Relaxed structures: Pd2SiGe

In Pd2SiGe, one Si atom in 8 was replaced by C, Al or Ga. All runs used one cell of 32 atoms, in which the atoms and the lattice relaxed.

C substituting for Si in Pd2SiGe (Pmc21), 1 in 8, relaxed in PBEsol:
32
Lattice="-5.5857 0 -6.1626 5.6722 0 -6.2415 5.629 -6.8753 -0.0394" pbc="T T T"
Pd 0.085 -0.809 -11.299
Pd 2.863 -4.297 -10.464
Ge 6.736 -6.015 -9.813
Ge 1.032 -2.595 -9.79
Si 4.676 -4.297 -8.878
Si -0.938 -0.899 -8.821
Pd 2.906 -6.023 -8.131
Pd 8.556 -6.016 -8.149
Pd 2.906 -2.571 -8.131
Pd 5.729 -6.034 -7.461
Pd 0.015 -2.816 -7.485
Pd 5.729 -2.56 -7.461
Si 1.882 -4.297 -6.653
Si 7.466 -4.297 -6.732
Si 1.782 -0.914 -6.732
Si -3.847 -0.805 -6.692
Ge 3.892 -6.01 -5.751
Ge 9.486 -6.004 -5.794
Ge 3.892 -2.584 -5.751
Ge -1.772 -2.59 -5.715
Pd 5.706 -4.297 -5.174
Pd 0.042 -0.909 -5.097
Pd 0.058 -4.297 -5.028
Pd 2.841 -0.851 -4.277
Pd -2.788 -0.868 -4.237
Pd 3.063 -4.297 -4.116
Ge 6.617 -5.999 -3.628
Ge 1.064 -2.579 -3.572
Si -0.981 -0.82 -2.619
C 4.263 -4.297 -2.415
Pd 2.884 -2.578 -1.908
Pd 5.601 -5.778 -1.323

Al substituting for Si in Pd2SiGe (Pmc21), 1 in 8, relaxed in PBEsol:
32
Lattice="-5.6641 0 -6.1929 5.6586 0 -6.1879 5.6614 -6.9486 0.0025" pbc="T T T"
Pd -0.019 -0.881 -11.211
Pd 2.837 -4.343 -10.443
Ge 6.663 -6.075 -9.756
Ge 1.012 -2.624 -9.744
Si 4.613 -4.343 -8.795
Si -1.054 -0.89 -8.823
Pd 2.875 -6.08 -8.088
Pd 8.5 -6.099 -8.087
Pd 2.875 -2.606 -8.088
Pd 5.686 -6.111 -7.389
Pd 5.686 -2.575 -7.389
Pd 0.066 -2.524 -7.358
Si 1.753 -4.343 -6.692
Si 7.451 -4.343 -6.7
Si -3.854 -0.874 -6.638
Si 1.807 -0.863 -6.636
Ge 3.848 -6.065 -5.707
Ge 9.51 -6.085 -5.734
Ge -1.813 -2.601 -5.739
Ge 3.848 -2.621 -5.707
Pd -0.026 -4.343 -5.059
Pd 5.676 -4.343 -5.074
Pd -0.016 -0.856 -5.021
Pd 2.77 -4.343 -4.273
Pd -2.85 -0.872 -4.247
Pd 2.812 -0.865 -4.244
Ge 6.676 -6.062 -3.551
Ge 1.004 -2.61 -3.568
Al 4.639 -4.343 -2.599
Si -1.051 -0.847 -2.632
Pd 2.841 -2.587 -1.899
Pd 5.73 -6.162 -1.165

Ga substituting for Si in Pd2SiGe (Pmc21), 1 in 8, relaxed in PBEsol:
32
Lattice="-5.6679 0 -6.1982 5.6627 0 -6.1934 5.6653 -6.9417 0.0024" pbc="T T T"
Pd -0.018 -0.89 -11.221
Pd 2.836 -4.339 -10.451
Ge 6.668 -6.075 -9.765
Ge 1.015 -2.624 -9.75
Si 4.618 -4.339 -8.811
Si -1.051 -0.887 -8.828
Pd 2.877 -6.072 -8.095
Pd 8.499 -6.112 -8.087
Pd 2.877 -2.605 -8.095
Pd 5.687 -6.098 -7.399
Pd 5.687 -2.579 -7.399
Pd 0.076 -2.524 -7.356
Si 1.76 -4.339 -6.685
Si 7.459 -4.339 -6.707
Si -3.863 -0.869 -6.645
Si 1.802 -0.867 -6.643
Ge 3.852 -6.057 -5.717
Ge 9.52 -6.08 -5.738
Ge -1.811 -2.597 -5.743
Ge 3.852 -2.62 -5.717
Pd -0.029 -4.339 -5.057
Pd 5.692 -4.339 -5.09
Pd -0.015 -0.845 -5.026
Pd 2.763 -4.339 -4.292
Pd -2.848 -0.87 -4.252
Pd 2.817 -0.865 -4.249
Ge 6.683 -6.053 -3.552
Ge 1.005 -2.602 -3.572
Ga 4.621 -4.339 -2.602
Si -1.048 -0.849 -2.632
Pd 2.836 -2.565 -1.893
Pd 5.744 -6.153 -1.158
